Relaxed structures: PtNi12Sb3

The amount of Zn in PtNi12Sb3 was varied, by putting it in place of one Ni atom (site 5 of 5) in cells of 32 and 16 atoms. In each cell the atoms and the lattice relaxed.

PtNi12Sb3 (P4/mmm), relaxed in PBEsol:
{"group": "P4/mmm", "cell": {"a": 3.658, "c": 14.616}, "sites": [["Ni", "1a", 0, 0, 0], ["Ni", "1b", 0, 0, 0.5], ["Ni", "2g", 0, 0, 0.2515], ["Ni", "4i", 0, 0.5, 0.1221], ["Ni", "4i", 0, 0.5, 0.3741], ["Pt", "1c", 0.5, 0.5, 0], ["Sb", "1d", 0.5, 0.5, 0.5], ["Sb", "2h", 0.5, 0.5, 0.2435]]}

PtNi12Sb3 (P4/mmm), relaxed in HSE12s+SOC:
{"group": "P4/mmm", "cell": {"a": 3.682, "c": 14.493}, "sites": [["Ni", "1a", 0, 0, 0], ["Ni", "1b", 0, 0, 0.5], ["Ni", "2g", 0, 0, 0.2511], ["Ni", "4i", 0, 0.5, 0.124], ["Ni", "4i", 0, 0.5, 0.3739], ["Pt", "1c", 0.5, 0.5, 0], ["Sb", "1d", 0.5, 0.5, 0.5], ["Sb", "2h", 0.5, 0.5, 0.244]]}

PtNi12Sb3 (P4/mmm), relaxed in HSE06:
{"group": "P4/mmm", "cell": {"a": 3.661, "c": 14.65}, "sites": [["Ni", "1a", 0, 0, 0], ["Ni", "1b", 0, 0, 0.5], ["Ni", "2g", 0, 0, 0.2528], ["Ni", "4i", 0, 0.5, 0.1238], ["Ni", "4i", 0, 0.5, 0.3744], ["Pt", "1c", 0.5, 0.5, 0], ["Sb", "1d", 0.5, 0.5, 0.5], ["Sb", "2h", 0.5, 0.5, 0.2426]]}

Zn substituting for Ni (site 5 of 5) in PtNi12Sb3 (P4/mmm), 4.17% Zn, relaxed in r2SCAN:
32
Lattice="-3.7016 3.6507 0 -3.7016 -3.6507 0 3.7016 0 14.7872" pbc="T T T"
Ni -3.702 1.825 1.731
Ni -3.702 -1.825 1.801
Ni -5.552 0 1.775
Ni -1.851 0 1.775
Sb -1.762 -1.825 3.525
Sb -1.94 1.825 3.525
Ni -3.702 -0.074 3.728
Ni 0 0.074 3.728
Zn -3.702 -1.825 5.523
Ni -5.552 0 5.544
Ni -1.851 0 5.544
Ni -3.702 1.825 5.529
Ni -3.702 -0.079 7.398
Ni 0 0.079 7.398
Sb -1.753 -1.825 7.471
Sb -1.948 1.825 7.471
Ni 0 -1.825 9.322
Ni -1.851 0 9.285
Ni 1.851 0 9.285
Ni 0 1.825 9.271
Ni -3.702 -0.007 11.089
Ni 0 0.007 11.089
Sb -1.862 -1.825 11.202
Sb -1.84 1.825 11.202
Ni 0 -1.825 12.96
Ni -1.851 0 12.973
Ni 1.851 0 12.973
Ni 0 1.825 12.99
Pt -1.836 -1.825 14.769
Pt 1.836 -1.825 14.769
Ni -3.702 0.005 14.764
Ni 0 -0.005 14.764

Zn substituting for Ni (site 5 of 5) in PtNi12Sb3 (P4/mmm), 4.17% Zn, relaxed in PBEsol:
32
Lattice="-3.6877 3.6398 0 -3.6877 -3.6398 0 3.6877 0 14.7309" pbc="T T T"
Ni -3.688 1.82 1.721
Ni -3.688 -1.82 1.792
Ni -5.532 0 1.765
Ni -1.844 0 1.765
Sb -1.755 -1.82 3.513
Sb -1.933 1.82 3.513
Ni -3.688 -0.073 3.711
Ni 0 0.073 3.711
Zn -3.688 -1.82 5.502
Ni -5.532 0 5.521
Ni -1.844 0 5.521
Ni -3.688 1.82 5.507
Sb -1.748 -1.82 7.441
Ni -3.688 -0.077 7.369
Ni 0 0.077 7.369
Sb -1.94 1.82 7.441
Ni -1.844 0 9.25
Ni 1.844 0 9.25
Ni 0 1.82 9.234
Ni 0 -1.82 9.286
Ni -3.688 -0.006 11.047
Ni 0 0.006 11.047
Sb -1.855 -1.82 11.159
Sb -1.832 1.82 11.159
Ni 0 -1.82 12.916
Ni -1.844 0 12.928
Ni 1.844 0 12.928
Ni 0 1.82 12.946
Pt -1.828 -1.82 14.714
Pt 1.828 -1.82 14.714
Ni -3.688 0.003 14.709
Ni 0 -0.003 14.709

Zn substituting for Ni (site 5 of 5) in PtNi12Sb3 (P4/mmm), 8.33% Zn, relaxed in r2SCAN:
16
Lattice="3.7195 0 0 0 3.6519 0 0 0 14.8928" pbc="T T T"
Ni 1.86 0 1.734
Ni 0 1.826 1.737
Sb 1.86 1.826 3.466
Ni 0 0 3.74
Ni 1.86 0 5.592
Zn 0 1.826 5.554
Ni 0 0 7.458
Sb 1.86 1.826 7.611
Ni 1.86 0 9.404
Ni 0 1.826 9.406
Ni 0 0 11.21
Sb 1.86 1.826 11.296
Ni 1.86 0 13.066
Ni 0 1.826 13.066
Ni 0 0 14.845
Pt 1.86 1.826 14.852

Zn substituting for Ni (site 5 of 5) in PtNi12Sb3 (P4/mmm), 8.33% Zn, relaxed in PBEsol:
16
Lattice="3.7026 0 0 0 3.6387 0 0 0 14.8515" pbc="T T T"
Ni 1.851 0 1.728
Ni 0 1.819 1.731
Sb 1.851 1.819 3.46
Ni 0 0 3.725
Zn 0 1.819 5.538
Ni 1.851 0 5.576
Ni 0 0 7.441
Sb 1.851 1.819 7.587
Ni 1.851 0 9.376
Ni 0 1.819 9.378
Ni 0 0 11.177
Sb 1.851 1.819 11.263
Ni 1.851 0 13.034
Ni 0 1.819 13.034
Ni 0 0 14.805
Pt 1.851 1.819 14.812

Zn substituting for Ni (site 5 of 5) in PtNi12Sb3 (P4/mmm), 8.33% Zn, relaxed in HSE12s+SOC:
16
Lattice="3.7583 0 0 0 3.6244 0 0 0 14.863" pbc="T T T"
Ni 1.879 0 1.737
Ni 0 1.812 1.729
Sb 1.879 1.812 3.419
Ni 0 0 3.786
Ni 1.879 0 5.591
Zn 0 1.812 5.559
Ni 0 0 7.416
Sb 1.879 1.812 7.65
Ni 1.879 0 9.412
Ni 0 1.812 9.4
Ni 0 0 11.205
Sb 1.879 1.812 11.26
Ni 1.879 0 12.994
Ni 0 1.812 13.01
Ni 0 0 14.805
Pt 1.879 1.812 14.795

Zn substituting for Ni (site 5 of 5) in PtNi12Sb3 (P4/mmm), 8.33% Zn, relaxed in HSE06:
16
Lattice="3.7322 0 0 0 3.6395 0 0 0 14.8499" pbc="T T T"
Ni 1.866 0 1.735
Ni 0 1.82 1.737
Sb 1.866 1.82 3.419
Ni 0 0 3.752
Zn 0 1.82 5.544
Ni 1.866 0 5.582
Ni 0 0 7.428
Sb 1.866 1.82 7.623
Ni 1.866 0 9.389
Ni 0 1.82 9.389
Ni 0 0 11.181
Sb 1.866 1.82 11.272
Ni 1.866 0 13.003
Ni 0 1.82 13.005
Ni 0 0 14.791
Pt 1.866 1.82 14.801
